Relaxed structures: Cd2AsCl

The amount of S in strained Cd2AsCl was varied, by putting it in place of one As atom in cells of 32 and 16 atoms. In each cell the atoms and the lattice normal to the strained plane relaxed.

Cd2AsCl (R3m), under +2.4% of biaxial strain in the (0001) plane (on the ordered crystal's own axes), relaxed in PBEsol (GPAW):
{"group": "R3m", "cell": {"a": 4.509, "c": 19.977}, "sites": [["As", "3a", 0, 0, 0.1366], ["Cd", "3a", 0, 0, 0.0102], ["Cd", "3a", 0, 0, 0.4778], ["Cl", "3a", 0, 0, 0.6254]]}

S substituting for As in Cd2AsCl (R3m), under +2.4% of biaxial strain in the (0001) plane (on the ordered crystal's own axes), 12.5% S, relaxed in PBEsol (GPAW):
{"group": "R3m", "cell": {"a": 9.017, "c": 39.692}, "sites": [["As", "3a", 0, 0, 0.9306], ["As", "9b", 0.0002, 0.5001, 0.9312], ["As", "9b", 0.0027, 0.5013, 0.4321], ["Cd", "3a", 0, 0, 0.2622], ["Cd", "3a", 0, 0, 0.4968], ["Cd", "3a", 0, 0, 0.7603], ["Cd", "3a", 0, 0, 0.9946], ["Cd", "9b", 0.0012, 0.5006, 0.2611], ["Cd", "9b", 0.003, 0.5015, 0.7591], ["Cd", "9b", 0.1675, 0.3349, 0.3283], ["Cd", "9b", 0.1709, 0.3417, 0.8293], ["Cl", "3a", 0, 0, 0.1882], ["Cl", "3a", 0, 0, 0.6877], ["Cl", "9b", 0.0184, 0.5092, 0.1855], ["Cl", "9b", 0.1704, 0.3407, 0.0217], ["S", "3a", 0, 0, 0.4346]]}

S substituting for As in Cd2AsCl (R3m), under +2.4% of biaxial strain in the (0001) plane (on the ordered crystal's own axes), 25% S, relaxed in PBEsol (GPAW):
{"group": "R3m", "cell": {"a": 9.017, "c": 19.887}, "sites": [["As", "9b", 0.0027, 0.5014, 0.1364], ["Cd", "3a", 0, 0, 0.0051], ["Cd", "3a", 0, 0, 0.4783], ["Cd", "9b", 0.0035, 0.5017, 0.4814], ["Cd", "9b", 0.1702, 0.3404, 0.3422], ["Cl", "3a", 0, 0, 0.6245], ["Cl", "9b", 0.0107, 0.5053, 0.6273], ["S", "3a", 0, 0, 0.1302]]}
